Relaxed structures: CaAg2Ge2

A uniaxial stress strained CaAg2Ge2 along [110]. Positive strain is tensile. The atoms and the rest of the lattice relaxed, so that the only stress is the imposed one.

CaAg2Ge2 (I4/mmm), relaxed in OFR2 (VASP):
{"group": "I4/mmm", "cell": {"a": 4.274, "c": 10.849}, "sites": [["Ag", "4d", 0, 0.5, 0.25], ["Ca", "2a", 0, 0, 0], ["Ge", "4e", 0, 0, 0.3899]]}

CaAg2Ge2 (I4/mmm), relaxed in HSE06 (our DFT code):
{"group": "I4/mmm", "cell": {"a": 4.358, "c": 10.857}, "sites": [["Ag", "4d", 0, 0.5, 0.25], ["Ca", "2a", 0, 0, 0], ["Ge", "4e", 0, 0, 0.3899]]}

CaAg2Ge2 (I4/mmm), relaxed in WC (SIESTA):
{"group": "I4/mmm", "cell": {"a": 4.316, "c": 10.858}, "sites": [["Ag", "4d", 0, 0.5, 0.25], ["Ca", "2a", 0, 0, 0], ["Ge", "4e", 0, 0, 0.3888]]}

CaAg2Ge2 (I4/mmm), -2% uniaxial strain along [110], relaxed in r2SCAN (our DFT code):
{"group": "Fmmm", "cell": {"a": 5.98, "b": 6.151, "c": 10.993}, "sites": [["Ag", "8f", 0.25, 0.25, 0.25], ["Ca", "4a", 0, 0, 0], ["Ge", "8i", 0, 0, 0.3912]]}

CaAg2Ge2 (I4/mmm), -2% uniaxial strain along [110], relaxed in PBEsol (our DFT code):
{"group": "Fmmm", "cell": {"a": 5.944, "b": 6.117, "c": 10.837}, "sites": [["Ag", "8f", 0.25, 0.25, 0.25], ["Ca", "4a", 0, 0, 0], ["Ge", "8i", 0, 0, 0.3892]]}

CaAg2Ge2 (I4/mmm), -2% uniaxial strain along [110], relaxed in OFR2 (VASP):
{"group": "Fmmm", "cell": {"a": 5.923, "b": 6.095, "c": 10.901}, "sites": [["Ag", "8f", 0.25, 0.25, 0.25], ["Ca", "4a", 0, 0, 0], ["Ge", "8i", 0, 0, 0.3905]]}

CaAg2Ge2 (I4/mmm), -2% uniaxial strain along [110], relaxed in HSE06 (our DFT code):
{"group": "Fmmm", "cell": {"a": 6.04, "b": 6.202, "c": 10.927}, "sites": [["Ag", "8f", 0.25, 0.25, 0.25], ["Ca", "4a", 0, 0, 0], ["Ge", "8i", 0, 0, 0.3906]]}

CaAg2Ge2 (I4/mmm), -1% uniaxial strain along [110], relaxed in r2SCAN (our DFT code):
{"group": "Fmmm", "cell": {"a": 6.041, "b": 6.126, "c": 10.967}, "sites": [["Ag", "8f", 0.25, 0.25, 0.25], ["Ca", "4a", 0, 0, 0], ["Ge", "8i", 0, 0, 0.3909]]}

CaAg2Ge2 (I4/mmm), -1% uniaxial strain along [110], relaxed in PBEsol (our DFT code):
{"group": "Fmmm", "cell": {"a": 6.005, "b": 6.091, "c": 10.81}, "sites": [["Ag", "8f", 0.25, 0.25, 0.25], ["Ca", "4a", 0, 0, 0], ["Ge", "8i", 0, 0, 0.389]]}

CaAg2Ge2 (I4/mmm), -1% uniaxial strain along [110], relaxed in OFR2 (VASP):
{"group": "Fmmm", "cell": {"a": 5.984, "b": 6.069, "c": 10.876}, "sites": [["Ag", "8f", 0.25, 0.25, 0.25], ["Ca", "4a", 0, 0, 0], ["Ge", "8i", 0, 0, 0.3902]]}

CaAg2Ge2 (I4/mmm), -1% uniaxial strain along [110], relaxed in HSE06 (our DFT code):
{"group": "Fmmm", "cell": {"a": 6.101, "b": 6.183, "c": 10.89}, "sites": [["Ag", "8f", 0.25, 0.25, 0.25], ["Ca", "4a", 0, 0, 0], ["Ge", "8i", 0, 0, 0.3903]]}

CaAg2Ge2 (I4/mmm), +1% uniaxial strain along [110], relaxed in r2SCAN (our DFT code):
{"group": "Fmmm", "cell": {"a": 6.08, "b": 6.163, "c": 10.908}, "sites": [["Ag", "8f", 0.25, 0.25, 0.25], ["Ca", "4a", 0, 0, 0], ["Ge", "8i", 0, 0, 0.3903]]}

CaAg2Ge2 (I4/mmm), +1% uniaxial strain along [110], relaxed in PBEsol (our DFT code):
{"group": "Fmmm", "cell": {"a": 6.042, "b": 6.126, "c": 10.75}, "sites": [["Ag", "8f", 0.25, 0.25, 0.25], ["Ca", "4a", 0, 0, 0], ["Ge", "8i", 0, 0, 0.3883]]}

CaAg2Ge2 (I4/mmm), +1% uniaxial strain along [110], relaxed in OFR2 (VASP):
{"group": "Fmmm", "cell": {"a": 6.024, "b": 6.105, "c": 10.818}, "sites": [["Ag", "8f", 0.25, 0.25, 0.25], ["Ca", "4a", 0, 0, 0], ["Ge", "8i", 0, 0, 0.3896]]}

CaAg2Ge2 (I4/mmm), +1% uniaxial strain along [110], relaxed in HSE06 (our DFT code):
{"group": "Fmmm", "cell": {"a": 6.143, "b": 6.225, "c": 10.825}, "sites": [["Ag", "8f", 0.25, 0.25, 0.25], ["Ca", "4a", 0, 0, 0], ["Ge", "8i", 0, 0, 0.3895]]}

CaAg2Ge2 (I4/mmm), +2% uniaxial strain along [110], relaxed in r2SCAN (our DFT code):
{"group": "Fmmm", "cell": {"a": 6.058, "b": 6.224, "c": 10.876}, "sites": [["Ag", "8f", 0.25, 0.25, 0.25], ["Ca", "4a", 0, 0, 0], ["Ge", "8i", 0, 0, 0.3899]]}

CaAg2Ge2 (I4/mmm), +2% uniaxial strain along [110], relaxed in PBEsol (our DFT code):
{"group": "Fmmm", "cell": {"a": 6.021, "b": 6.187, "c": 10.714}, "sites": [["Ag", "8f", 0.25, 0.25, 0.25], ["Ca", "4a", 0, 0, 0], ["Ge", "8i", 0, 0, 0.3878]]}

CaAg2Ge2 (I4/mmm), +2% uniaxial strain along [110], relaxed in OFR2 (VASP):
{"group": "Fmmm", "cell": {"a": 6.006, "b": 6.165, "c": 10.783}, "sites": [["Ag", "8f", 0.25, 0.25, 0.25], ["Ca", "4a", 0, 0, 0], ["Ge", "8i", 0, 0, 0.3891]]}

CaAg2Ge2 (I4/mmm), +2% uniaxial strain along [110], relaxed in HSE06 (our DFT code):
{"group": "Fmmm", "cell": {"a": 6.123, "b": 6.286, "c": 10.794}, "sites": [["Ag", "8f", 0.25, 0.25, 0.25], ["Ca", "4a", 0, 0, 0], ["Ge", "8i", 0, 0, 0.3892]]}

CaAg2Ge2 (I4/mmm), +2% uniaxial strain along [110], relaxed in WC (SIESTA):
{"group": "Fmmm", "cell": {"a": 6.058, "b": 6.226, "c": 10.798}, "sites": [["Ag", "8f", 0.25, 0.25, 0.25], ["Ca", "4a", 0, 0, 0], ["Ge", "8i", 0, 0, 0.388]]}

CaAg2Ge2 (I4/mmm), +2% uniaxial strain along [110], other dimensions held, relaxed in r2SCAN (our DFT code):
{"group": "Fmmm", "cell": {"a": 6.102, "b": 6.224, "c": 10.939}, "sites": [["Ag", "8f", 0.25, 0.25, 0.25], ["Ca", "4a", 0, 0, 0], ["Ge", "8i", 0, 0, 0.39]]}

CaAg2Ge2 (I4/mmm), +2% uniaxial strain along [110], other dimensions held, relaxed in PBEsol (our DFT code):
{"group": "Fmmm", "cell": {"a": 6.066, "b": 6.187, "c": 10.782}, "sites": [["Ag", "8f", 0.25, 0.25, 0.25], ["Ca", "4a", 0, 0, 0], ["Ge", "8i", 0, 0, 0.3879]]}

CaAg2Ge2 (I4/mmm), +2% uniaxial strain along [110], other dimensions held, relaxed in OFR2 (VASP):
{"group": "Fmmm", "cell": {"a": 6.044, "b": 6.165, "c": 10.847}, "sites": [["Ag", "8f", 0.25, 0.25, 0.25], ["Ca", "4a", 0, 0, 0], ["Ge", "8i", 0, 0, 0.3892]]}

CaAg2Ge2 (I4/mmm), +2% uniaxial strain along [110], other dimensions held, relaxed in HSE06 (our DFT code):
{"group": "Fmmm", "cell": {"a": 6.163, "b": 6.286, "c": 10.856}, "sites": [["Ag", "8f", 0.25, 0.25, 0.25], ["Ca", "4a", 0, 0, 0], ["Ge", "8i", 0, 0, 0.3893]]}
